Relaxed structures: NaF

In NaF, every F atom was replaced by Cl or I. Each began in the structure of NaF, and the atoms and the lattice relaxed within its symmetry.

NaF (Fm-3m), relaxed in PW91 (SIESTA):
{"group": "Fm-3m", "cell": {"a": 4.709}, "sites": [["F", "4b", 0, 0, 0.5], ["Na", "4a", 0, 0, 0]]}

NaI (Fm-3m), relaxed in revPBE (GPAW):
{"group": "Fm-3m", "cell": {"a": 6.682}, "sites": [["I", "4b", 0, 0, 0.5], ["Na", "4a", 0, 0, 0]]}
